Relaxed structures: HfN

The crystal structure of HfN was changed from rocksalt to WC type, zinc blende or wurtzite. The composition was held, and the atoms and the lattice relaxed within each structure's symmetry.

HfN (P-6m2), relaxed in PBE (GPAW):
{"group": "P-6m2", "cell": {"a": 3.101, "c": 2.912}, "sites": [["Hf", "1a", 0, 0, 0], ["N", "1d", "1/3", "2/3", 0.5]]}

HfN (F-43m), relaxed in PBE (GPAW):
{"group": "F-43m", "cell": {"a": 4.925}, "sites": [["Hf", "4a", 0, 0, 0], ["N", "4d", 0.25, 0.25, 0.75]]}

HfN (P63mc), relaxed in PBE (GPAW):
{"group": "P6_3mc", "cell": {"a": 3.49, "c": 5.676}, "sites": [["Hf", "2b", "1/3", "2/3", 0.0004], ["N", "2b", "1/3", "2/3", 0.3756]]}
